Relaxed structures: Sr5IrSnN2

One point defect at a time was put into Sr5IrSnN2: N vacancy; Ir-on-Sn antisite. The perfect cell has 36 atoms. Its lattice was held, and the atoms relaxed.

Sr5IrSnN2 (P4/mmm), spin-polarized, not the ground state, relaxed in r2SCAN:
{"group": "P4/mmm", "cell": {"a": 5.303, "c": 8.949}, "sites": [["Ir", "1b", 0, 0, 0.5], ["N", "2g", 0, 0, 0.2844], ["Sn", "1c", 0.5, 0.5, 0], ["Sr", "1a", 0, 0, 0], ["Sr", "4i", 0, 0.5, 0.2837]]}

Sr5IrSnN2 (P4/mmm), spin-polarized, not the ground state, relaxed in PBEsol:
{"group": "P4/mmm", "cell": {"a": 5.244, "c": 8.86}, "sites": [["Ir", "1b", 0, 0, 0.5], ["N", "2g", 0, 0, 0.2837], ["Sn", "1c", 0.5, 0.5, 0], ["Sr", "1a", 0, 0, 0], ["Sr", "4i", 0, 0.5, 0.2845]]}

Sr5IrSnN2 (P4/mmm), spin-polarized, not the ground state, relaxed in r2SCAN+D3(BJ):
{"group": "P4/mmm", "cell": {"a": 5.272, "c": 8.916}, "sites": [["Ir", "1b", 0, 0, 0.5], ["N", "2g", 0, 0, 0.2839], ["Sn", "1c", 0.5, 0.5, 0], ["Sr", "1a", 0, 0, 0], ["Sr", "4i", 0, 0.5, 0.2835]]}

A neutral N vacancy in Sr5IrSnN2 (P4/mmm), 36-atom cell, spin-polarized, not the ground state, relaxed in r2SCAN:
{"group": "I4mm", "cell": {"a": 10.606, "c": 17.899}, "sites": [["Ir", "2a", 0, 0, 0.2472], ["Ir", "2a", 0, 0, 0.7496], ["Ir", "4b", 0, 0.5, 0.251], ["N", "2a", 0, 0, 0.3555], ["N", "2a", 0, 0, 0.6418], ["N", "2a", 0, 0, 0.858], ["N", "4b", 0, 0.5, 0.1431], ["N", "4b", 0, 0.5, 0.3586], ["Sn", "8c", 0.2479, 0.2479, 0.0014], ["Sr", "2a", 0, 0, 0.4966], ["Sr", "2a", 0, 0, 0.9953], ["Sr", "4b", 0, 0.5, 0.0002], ["Sr", "8d", 0, 0.249, 0.3563], ["Sr", "8d", 0, 0.2492, 0.6412], ["Sr", "8d", 0, 0.2507, 0.8576], ["Sr", "8d", 0, 0.2539, 0.1457]]}

A neutral N vacancy in Sr5IrSnN2 (P4/mmm), 36-atom cell, spin-polarized, not the ground state, relaxed in PBEsol:
{"group": "I4mm", "cell": {"a": 10.488, "c": 17.719}, "sites": [["Ir", "2a", 0, 0, 0.2469], ["Ir", "2a", 0, 0, 0.75], ["Ir", "4b", 0, 0.5, 0.2513], ["N", "2a", 0, 0, 0.3571], ["N", "2a", 0, 0, 0.6419], ["N", "2a", 0, 0, 0.8592], ["N", "4b", 0, 0.5, 0.143], ["N", "4b", 0, 0.5, 0.359], ["Sn", "8c", 0.2481, 0.2481, 0.0011], ["Sr", "2a", 0, 0, 0.4969], ["Sr", "2a", 0, 0, 0.9966], ["Sr", "4b", 0, 0.5, 0.0002], ["Sr", "8d", 0, 0.2479, 0.355], ["Sr", "8d", 0, 0.2495, 0.6418], ["Sr", "8d", 0, 0.2502, 0.8578], ["Sr", "8d", 0, 0.2528, 0.145]]}

A neutral N vacancy in Sr5IrSnN2 (P4/mmm), 36-atom cell, spin-polarized, not the ground state, relaxed in r2SCAN+D3(BJ):
{"group": "I4mm", "cell": {"a": 10.543, "c": 17.831}, "sites": [["Ir", "2a", 0, 0, 0.2464], ["Ir", "2a", 0, 0, 0.7497], ["Ir", "4b", 0, 0.5, 0.251], ["N", "2a", 0, 0, 0.3555], ["N", "2a", 0, 0, 0.6416], ["N", "2a", 0, 0, 0.8585], ["N", "4b", 0, 0.5, 0.1428], ["N", "4b", 0, 0.5, 0.3588], ["Sn", "8c", 0.248, 0.248, 0.0014], ["Sr", "2a", 0, 0, 0.4965], ["Sr", "2a", 0, 0, 0.9958], ["Sr", "4b", 0, 0.5, 0.0002], ["Sr", "8d", 0, 0.2487, 0.3562], ["Sr", "8d", 0, 0.2492, 0.6412], ["Sr", "8d", 0, 0.2506, 0.8578], ["Sr", "8d", 0, 0.2536, 0.1455]]}

A neutral Ir-on-Sn antisite in Sr5IrSnN2 (P4/mmm), 36-atom cell, spin-polarized, not the ground state, relaxed in r2SCAN:
{"group": "I4/mmm", "cell": {"a": 10.606, "c": 17.899}, "sites": [["Ir", "2b", 0, 0, 0.5], ["Ir", "8f", 0.25, 0.25, 0.25], ["N", "16m", 0.2486, 0.2486, 0.358], ["Sn", "2a", 0, 0, 0], ["Sn", "4c", 0, 0.5, 0], ["Sr", "8h", 0.2308, 0.2308, 0], ["Sr", "16n", 0, 0.2379, 0.371], ["Sr", "16n", 0, 0.2585, 0.1516]]}

A neutral Ir-on-Sn antisite in Sr5IrSnN2 (P4/mmm), 36-atom cell, spin-polarized, not the ground state, relaxed in PBEsol:
{"group": "I4/mmm", "cell": {"a": 10.488, "c": 17.719}, "sites": [["Ir", "2a", 0, 0, 0], ["Ir", "8f", 0.25, 0.25, 0.25], ["N", "16m", 0.2485, 0.2485, 0.1416], ["Sn", "2b", 0, 0, 0.5], ["Sn", "4c", 0, 0.5, 0], ["Sr", "8h", 0.2291, 0.2291, 0.5], ["Sr", "16n", 0, 0.2375, 0.1266], ["Sr", "16n", 0, 0.2594, 0.3467]]}

A neutral Ir-on-Sn antisite in Sr5IrSnN2 (P4/mmm), 36-atom cell, spin-polarized, not the ground state, relaxed in r2SCAN+D3(BJ):
{"group": "I4/mmm", "cell": {"a": 10.543, "c": 17.831}, "sites": [["Ir", "2b", 0, 0, 0.5], ["Ir", "8f", 0.25, 0.25, 0.25], ["N", "16m", 0.2489, 0.2489, 0.3583], ["Sn", "2a", 0, 0, 0], ["Sn", "4c", 0, 0.5, 0], ["Sr", "8h", 0.2332, 0.2332, 0], ["Sr", "16n", 0, 0.2383, 0.3695], ["Sr", "16n", 0, 0.2572, 0.1502]]}
